Relaxed structures: Ta3VO10

Biaxial strain was applied to Ta3VO10 in the (100) plane. Positive strain is tensile. Indices refer to the conventional cell of the ordered crystal (Pm). The atoms and the rest of the lattice relaxed, so that the only stress is the imposed one.

Ta3VO10 (Pm), -1.5% biaxial strain in the (100) plane, relaxed in PBEsol:
{"group": "Pm", "cell": {"a": 3.928, "b": 3.726, "c": 12.5, "beta": 90.03}, "sites": [["O", "1a", 0.0053, 0, 0.6887], ["O", "1a", 0.007, 0, 0.3048], ["O", "1a", 0.4818, 0, 0.8616], ["O", "1a", 0.4947, 0, 0.1504], ["O", "1a", 0.9912, 0, 0.0121], ["O", "1b", 0.016, 0.5, 0.4954], ["O", "1b", 0.5228, 0.5, 0.6485], ["O", "1b", 0.5286, 0.5, 0.3463], ["O", "1b", 0.9858, 0.5, 0.1754], ["O", "1b", 0.9986, 0.5, 0.8192], ["Ta", "1a", 0.9481, 0, 0.861], ["Ta", "1b", 0.0558, 0.5, 0.6445], ["Ta", "1b", 0.0649, 0.5, 0.344], ["V", "1a", 0.8994, 0, 0.1481]]}

Ta3VO10 (Pm), -0.75% biaxial strain in the (100) plane, relaxed in PBEsol (doubtful):
{"group": "Pm", "cell": {"a": 3.905, "b": 3.755, "c": 12.595, "beta": 90.05}, "sites": [["O", "1a", 0.0045, 0, 0.3113], ["O", "1a", 0.0078, 0, 0.6952], ["O", "1a", 0.4874, 0, 0.1384], ["O", "1a", 0.4987, 0, 0.8495], ["O", "1a", 0.9933, 0, 0.9882], ["O", "1b", 0.0137, 0.5, 0.5045], ["O", "1b", 0.5172, 0.5, 0.351], ["O", "1b", 0.5244, 0.5, 0.6533], ["O", "1b", 0.9885, 0.5, 0.8241], ["O", "1b", 0.9994, 0.5, 0.1808], ["Ta", "1a", 0.9605, 0, 0.1394], ["Ta", "1b", 0.0433, 0.5, 0.3559], ["Ta", "1b", 0.0551, 0.5, 0.656], ["V", "1a", 0.9062, 0, 0.8525]]}

Ta3VO10 (Pm), +0.75% biaxial strain in the (100) plane, relaxed in PBEsol (doubtful):
{"group": "Pm", "cell": {"a": 3.867, "b": 3.812, "c": 12.785, "beta": 90.25}, "sites": [["O", "1a", 0.0037, 0, 0.3115], ["O", "1a", 0.0089, 0, 0.6953], ["O", "1a", 0.4979, 0, 0.1376], ["O", "1a", 0.5061, 0, 0.8496], ["O", "1a", 0.9975, 0, 0.9888], ["O", "1b", 0.0013, 0.5, 0.1805], ["O", "1b", 0.0095, 0.5, 0.5041], ["O", "1b", 0.5071, 0.5, 0.3492], ["O", "1b", 0.5173, 0.5, 0.6515], ["O", "1b", 0.9941, 0.5, 0.8226], ["Ta", "1a", 0.9881, 0, 0.1409], ["Ta", "1b", 0.0134, 0.5, 0.3574], ["Ta", "1b", 0.0363, 0.5, 0.6569], ["V", "1a", 0.9188, 0, 0.8542]]}

Ta3VO10 (Pm), +1.5% biaxial strain in the (100) plane, relaxed in PBEsol (doubtful):
{"group": "Pm", "cell": {"a": 3.856, "b": 3.84, "c": 12.881, "beta": 90.32}, "sites": [["O", "1a", 0.0037, 0, 0.3114], ["O", "1a", 0.0088, 0, 0.6952], ["O", "1a", 0.5005, 0, 0.1367], ["O", "1a", 0.5092, 0, 0.8498], ["O", "1a", 0.9984, 0, 0.9892], ["O", "1b", 0.0017, 0.5, 0.1802], ["O", "1b", 0.008, 0.5, 0.5038], ["O", "1b", 0.5048, 0.5, 0.3481], ["O", "1b", 0.5143, 0.5, 0.6502], ["O", "1b", 0.9961, 0.5, 0.8217], ["Ta", "1a", 0.9974, 0, 0.1423], ["Ta", "1b", 0.0054, 0.5, 0.3582], ["Ta", "1b", 0.0282, 0.5, 0.6577], ["V", "1a", 0.9237, 0, 0.8554]]}

Ta3VO10 (Pm), +1.5% biaxial strain in the (100) plane, other dimensions held, relaxed in PBEsol (doubtful):
{"group": "Pm", "cell": {"a": 3.885, "b": 3.84, "c": 12.881, "beta": 90.15}, "sites": [["O", "1a", 0.0029, 0, 0.3113], ["O", "1a", 0.009, 0, 0.695], ["O", "1a", 0.4972, 0, 0.1378], ["O", "1a", 0.5107, 0, 0.85], ["O", "1a", 0.9971, 0, 0.989], ["O", "1b", 0.0003, 0.5, 0.1801], ["O", "1b", 0.0092, 0.5, 0.5037], ["O", "1b", 0.5066, 0.5, 0.3494], ["O", "1b", 0.5152, 0.5, 0.6513], ["O", "1b", 0.9952, 0.5, 0.8214], ["Ta", "1a", 0.9831, 0, 0.1416], ["Ta", "1b", 0.0163, 0.5, 0.3577], ["Ta", "1b", 0.0356, 0.5, 0.657], ["V", "1a", 0.9215, 0, 0.8548]]}
